Monoclinic Sn2PtS3Se3 from first principles

The starting structure is that of SnSe2 (P-3m1), with 1/2 of the Se replaced by S and 1/3 of the Sn replaced by Pt in one ordered arrangement.

Method
The geometry is from rVV10 (420 eV cutoff) under symmetry constraints. Single-point runs followed with the hybrid HSEsol. Values from r2SCAN+rVV10 follow a separate relaxation.

Computing times, on virtual CPUs of a shared Intel Xeon (Granite Rapids) server
Method | k-points | One run
rVV10 | 7×5×7 | 72 s on 4 CPUs
r2SCAN+rVV10 | 7×5×7 | 1.9 min on 4 CPUs
HSEsol | 4×3×4 | 6 min on 2 CPUs
One run is the wall time to compute the 9-atom cell from scratch, at fixed geometry with those k-points, plus any analysis of its bands, orbitals and charges, which differs between methods.

The HSEsol k-mesh misses a band edge, which was reached by a step of 0.16 eV along the rVV10 bands. Spin-orbit coupling is left out of the properties listed below, though the crystal holds Pt. The formation energy's elemental references include the S8 molecule. In r2SCAN+rVV10, the conduction edge lies off the points of symmetry and was only roughly located, which at times puts the electron mass 10% or more off. In rVV10, the valence edge lies off the points of symmetry and was only roughly located, which at times puts the hole mass 10% or more off. The geometry comes from the rVV10 functional, which tends to make lattice constants too large, by up to about 3%.

Properties
Property | rVV10 | HSEsol | r2SCAN+rVV10
Band gap (eV) | 0.51 | 1.05 | 1.17
Formation energy (eV/atom) | −0.405 | n/a | −0.507
Volume per atom (Å³) | 23.68 | n/a | 23.21
Harmonic-mean electron mass (m_e) | n/a | n/a | 0.684
Harmonic-mean hole mass (m_e) | 0.37 | n/a | 0.65

In rVV10 the gap is indirect; the valence edge is mainly S p and Se p.

Structure
Monoclinic, Cm (No. 8), with a = 19.638 Å, b = 3.789 Å, c = 5.728 Å, β = 90.3°
S 2a (0.8823, 0, 0.790), 2a (0.7835, 0, 0.220), 2a (0.1153, 0, 0.254)
Se 2a (0.4353, 0, 0.288), 2a (0.2320, 0, 0.718), 2a (0.5512, 0, 0.722)
Sn 2a (0.9989, 0, 0.020), 2a (0.6683, 0, 0.985)
Pt 2a (0.3331, 0, 0.004)

Pt has 4 S at 2.46 to 2.47 and 2 Se at 2.57 to 2.58 Å.